Relaxed structures: NbVMo3

Films of NbVMo3 were cut with (001), (010) or (110) faces. Each has the bulk's composition, and bare surfaces. Indices refer to the conventional cell of the ordered crystal (Cmcm). On the tetragonal axes of the simpler crystal in which Nb and Mo aren't told apart, (001) is of the type {110}, (010) is of the type {001} and (110) is of the type {112}. The in-plane lattice was held at the bulk's, and all atoms relaxed.

NbVMo3 (Cmcm), relaxed in PBEsol:
{"group": "Cmcm", "cell": {"a": 4.408, "b": 15.617, "c": 4.412}, "sites": [["Mo", "4c", 0, 0.153, 0.25], ["Mo", "4c", 0, 0.3463, 0.25], ["Mo", "4c", 0, 0.4467, 0.75], ["Nb", "4c", 0, 0.0526, 0.75], ["V", "4c", 0, 0.2495, 0.75]]}

NbVMo3 (Cmcm), relaxed in r2SCAN+rVV10:
{"group": "Cmcm", "cell": {"a": 4.43, "b": 15.684, "c": 4.433}, "sites": [["Mo", "4c", 0, 0.1529, 0.25], ["Mo", "4c", 0, 0.3462, 0.25], ["Mo", "4c", 0, 0.4467, 0.75], ["Nb", "4c", 0, 0.0527, 0.75], ["V", "4c", 0, 0.2494, 0.75]]}

The (001) surface of NbVMo3 (Cmcm), 8.8 Å film, relaxed in r2SCAN:
20
Lattice="4.4411 0 0 -2.2206 7.8609 0 0 0 19.6286" pbc="T T F"
Nb 0.001 0.849 6.418
Mo 2.221 2.444 6.564
Mo 2.221 5.479 6.556
Mo 0.001 7.022 6.565
V 0.001 3.938 6.694
Mo 2.221 0.836 8.654
Mo 0.001 2.392 8.698
V 2.221 3.941 8.708
Mo 0.001 5.459 8.719
Nb 2.221 7.043 8.695
Nb 0.001 0.818 10.934
Mo 2.221 2.402 10.91
V 0.001 3.92 10.921
Mo 2.221 5.468 10.931
Mo 0.001 7.025 10.975
V 2.221 3.923 12.934
Mo 2.221 0.839 13.063
Mo 0.001 2.382 13.073
Mo 0.001 5.417 13.064
Nb 2.221 7.012 13.211

The (001) surface of NbVMo3 (Cmcm), 8.8 Å film, relaxed in PBEsol:
20
Lattice="4.4084 0 0 -2.2042 7.8085 0 0 0 19.6286" pbc="T T F"
Nb 0.001 0.835 6.45
Mo 2.205 2.423 6.589
Mo 2.205 5.436 6.583
Mo 0.001 6.97 6.584
V 0.001 3.909 6.71
Mo 2.205 0.829 8.666
Mo 0.001 2.378 8.708
V 2.205 3.912 8.716
Mo 0.001 5.422 8.727
Nb 2.205 6.998 8.704
Nb 0.001 0.81 10.925
Mo 2.205 2.387 10.902
V 0.001 3.897 10.913
Mo 2.205 5.431 10.92
Mo 0.001 6.98 10.963
V 2.205 3.9 12.919
Mo 2.205 0.838 13.045
Mo 0.001 2.372 13.046
Mo 0.001 5.386 13.04
Nb 2.205 6.973 13.178

The (001) surface of NbVMo3 (Cmcm), 8.8 Å film, relaxed in r2SCAN+rVV10:
20
Lattice="4.4306 0 0 -2.2153 7.842 0 0 0 19.6286" pbc="T T F"
Nb 0.001 0.845 6.42
Mo 2.216 2.439 6.566
Mo 2.216 5.465 6.558
Mo 0.001 7.005 6.566
V 0.001 3.927 6.696
Mo 2.216 0.833 8.658
Mo 0.001 2.387 8.701
V 2.216 3.931 8.711
Mo 0.001 5.446 8.721
Nb 2.216 7.027 8.697
Nb 0.001 0.815 10.932
Mo 2.216 2.396 10.907
V 0.001 3.911 10.918
Mo 2.216 5.455 10.928
Mo 0.001 7.009 10.971
V 2.216 3.915 12.932
Mo 2.216 0.837 13.062
Mo 0.001 2.377 13.07
Mo 0.001 5.403 13.063
Nb 2.216 6.997 13.208

The (010) surface of NbVMo3 (Cmcm), 15.6 Å film, relaxed in r2SCAN:
20
Lattice="4.4422 0.0003 0 -0.0003 4.4411 0 0 0 26.9454" pbc="T T F"
Nb 1.111 0 6.45
Mo 3.332 2.221 6.667
Mo 3.332 0 7.998
Mo 1.11 2.221 8.007
V 1.111 0 9.516
V 3.332 2.221 9.572
Mo 3.332 0 11.065
Mo 1.11 2.221 11.074
Mo 1.111 0 12.626
Nb 3.332 2.221 12.634
Mo 3.332 0 14.319
Nb 1.11 2.221 14.311
Mo 1.111 0 15.881
Mo 3.332 2.221 15.871
V 3.332 0 17.429
V 1.11 2.221 17.374
Mo 1.111 0 18.947
Mo 3.332 2.221 18.939
Mo 1.11 2.221 20.278
Nb 3.332 0 20.495

The (010) surface of NbVMo3 (Cmcm), 15.6 Å film, relaxed in PBEsol:
20
Lattice="4.4118 0.0003 0 -0.0003 4.4084 0 0 0 26.9454" pbc="T T F"
Nb 1.103 0 6.502
Mo 3.309 2.204 6.707
Mo 3.309 0 8.044
Mo 1.103 2.204 8.051
V 1.103 0 9.545
V 3.309 2.204 9.595
Mo 3.309 0 11.086
Mo 1.103 2.204 11.093
Mo 1.103 0 12.633
Nb 3.309 2.204 12.643
Mo 3.309 0 14.312
Nb 1.103 2.204 14.302
Mo 1.103 0 15.86
Mo 3.309 2.204 15.853
V 3.309 0 17.4
V 1.103 2.204 17.351
Mo 1.103 0 18.901
Mo 3.309 2.204 18.894
Mo 1.103 2.204 20.238
Nb 3.309 0 20.443

The (010) surface of NbVMo3 (Cmcm), 15.6 Å film, relaxed in r2SCAN+rVV10:
20
Lattice="4.4327 0.0003 0 -0.0003 4.4306 0 0 0 26.9454" pbc="T T F"
Nb 1.108 0 6.46
Mo 3.324 2.216 6.678
Mo 3.325 0 8.012
Mo 1.108 2.215 8.021
V 1.108 0 9.525
V 3.324 2.216 9.58
Mo 3.325 0 11.07
Mo 1.108 2.215 11.079
Mo 1.108 0 12.629
Nb 3.324 2.216 12.637
Mo 3.325 0 14.316
Nb 1.108 2.215 14.308
Mo 1.108 0 15.875
Mo 3.324 2.216 15.866
V 3.325 0 17.42
V 1.108 2.215 17.365
Mo 1.108 0 18.933
Mo 3.324 2.216 18.925
Mo 1.108 2.215 20.267
Nb 3.325 0 20.486

The (110) surface of NbVMo3 (Cmcm), 8.5 Å film, relaxed in r2SCAN:
20
Lattice="4.4422 0.0001 0 -0.0002 8.1685 0 0 0 21.0388" pbc="T T F"
Mo 3.333 0.413 6.694
Mo 1.111 1.771 7.053
V 3.333 3.162 7.541
Mo 1.111 4.596 7.819
Nb 3.332 6.126 8.086
Nb 1.111 7.706 8.52
Mo 3.333 1.077 9.049
V 1.111 2.551 9.447
Mo 3.333 4.052 9.88
Mo 1.111 5.564 10.277
Mo 3.332 7.136 10.762
Mo 1.111 0.48 11.159
V 3.333 1.98 11.592
Mo 1.111 3.455 11.99
Nb 3.332 4.994 12.519
Nb 1.111 6.574 12.953
Mo 3.332 8.104 13.22
V 1.111 1.369 13.498
Mo 3.333 2.76 13.986
Mo 1.111 4.118 14.345

The (110) surface of NbVMo3 (Cmcm), 8.5 Å film, relaxed in PBEsol:
20
Lattice="4.4118 0.0001 0 -0.0002 8.1136 0 0 0 21.0388" pbc="T T F"
Mo 3.31 0.408 6.719
Mo 1.104 1.757 7.082
V 3.31 3.142 7.559
Mo 1.104 4.571 7.832
Nb 3.31 6.091 8.106
Nb 1.104 7.652 8.538
Mo 3.31 1.071 9.066
V 1.104 2.537 9.459
Mo 3.31 4.028 9.886
Mo 1.104 5.528 10.28
Mo 3.31 7.087 10.758
Mo 1.104 0.473 11.153
V 3.31 1.964 11.579
Mo 1.104 3.43 11.973
Nb 3.31 4.963 12.501
Nb 1.104 6.524 12.932
Mo 3.31 8.044 13.207
V 1.104 1.359 13.479
Mo 3.31 2.744 13.957
Mo 1.104 4.093 14.32

The (110) surface of NbVMo3 (Cmcm), 8.5 Å film, relaxed in r2SCAN+rVV10:
20
Lattice="4.4327 0.0001 0 -0.0002 8.1489 0 0 0 21.0388" pbc="T T F"
Mo 3.325 0.409 6.696
Mo 1.109 1.767 7.056
V 3.325 3.154 7.542
Mo 1.109 4.587 7.818
Nb 3.325 6.111 8.09
Nb 1.109 7.688 8.524
Mo 3.325 1.074 9.053
V 1.109 2.546 9.45
Mo 3.325 4.042 9.881
Mo 1.109 5.551 10.278
Mo 3.325 7.119 10.761
Mo 1.109 0.479 11.158
V 3.325 1.975 11.588
Mo 1.109 3.446 11.985
Nb 3.325 4.982 12.515
Nb 1.109 6.558 12.948
Mo 3.325 8.083 13.221
V 1.109 1.367 13.497
Mo 3.325 2.754 13.983
Mo 1.109 4.111 14.343
